Relaxed structures: Hf2ZrTiO8

One point defect at a time was put into Hf2ZrTiO8: O vacancy (4-fold site); Zr-on-Hf antisite (4-fold site); Ti interstitial. The perfect cell has 24 atoms. Its lattice was held, and the atoms relaxed.

A neutral O vacancy (4-fold site) in Hf2ZrTiO8 (I-4), 24-atom cell, relaxed in PBEsol (VASP):
23
Lattice="3.535 0 5.1581 -3.535 0 5.1581 0 -7.07 0" pbc="T T T"
O 0.314 -1.76 0.947
O -0.189 -5.306 1.097
Ti 1.621 -5.314 2.62
Hf 1.75 -1.771 2.571
O -0.202 -1.776 3.56
O -1.777 -6.738 4.168
O -1.721 -3.901 4.18
O 1.723 -3.313 4.163
O 1.762 -0.225 4.155
Hf 3.531 -7.042 5.163
Hf -0.02 -3.494 5.189
Zr -0.021 -0.007 5.154
O 0.416 -5.29 5.988
O -0.27 -1.761 6.183
O -1.761 -6.889 6.78
O -1.736 -3.716 6.787
O 1.775 -3.343 6.778
O 1.799 -0.186 6.765
Hf 1.718 -5.308 7.721
Ti 1.747 -1.761 7.735
O -0.206 -5.297 8.695
O 0.167 -1.784 8.717
Zr 0.005 -3.562 10.299

A neutral Zr-on-Hf antisite (4-fold site) in Hf2ZrTiO8 (I-4), 24-atom cell, relaxed in PBEsol (VASP):
24
Lattice="3.535 0 5.1581 -3.535 0 5.1581 0 -7.07 0" pbc="T T T"
Zr 0 0 0
O -0.293 -5.302 0.99
O 0.293 -1.768 0.99
Ti 1.765 -5.3 2.579
Ti -1.765 -1.77 2.579
O 0.183 -5.289 3.541
O -0.183 -1.781 3.541
O -1.767 -6.773 4.171
O -1.757 -3.832 4.179
O 1.757 -3.238 4.179
O 1.767 -0.297 4.171
Hf 0 -3.535 5.158
Zr 0 0 5.164
O 0.301 -5.292 6.135
O -0.301 -1.778 6.135
O -1.76 -6.889 6.779
O -1.754 -3.719 6.774
O 1.754 -3.351 6.774
O 1.76 -0.181 6.779
Hf 1.766 -5.298 7.737
Hf -1.766 -1.772 7.737
O -0.182 -5.296 8.696
O 0.182 -1.774 8.696
Zr 0 -3.535 10.31

A neutral Ti interstitial in Hf2ZrTiO8 (I-4), 24-atom cell, relaxed in PBEsol (VASP):
25
Lattice="3.535 0 5.1581 -3.535 0 5.1581 0 -7.07 0" pbc="T T T"
Zr 0 -3.535 0.134
O -0.232 -5.415 1.071
O 0.232 -1.655 1.071
Ti 0 0 2.577
O 0.143 -5.237 3.592
O -0.143 -1.833 3.592
O -1.684 -6.893 4.017
O 1.684 -0.177 4.017
O -1.801 -3.714 4.13
O 1.801 -3.356 4.13
Hf 0 -3.535 5.056
Zr 0 0 5.321
O 0.172 -5.205 6.237
O -0.172 -1.865 6.237
O -1.713 -6.91 6.703
O -1.864 -3.696 6.703
O 1.864 -3.374 6.703
O 1.713 -0.16 6.703
Hf 1.675 -5.176 7.739
Hf -1.675 -1.894 7.739
Ti -1.706 -5.263 7.751
Ti 1.706 -1.807 7.751
O -0.13 -5.327 8.812
O 0.13 -1.743 8.812
Hf 0 0 10.101
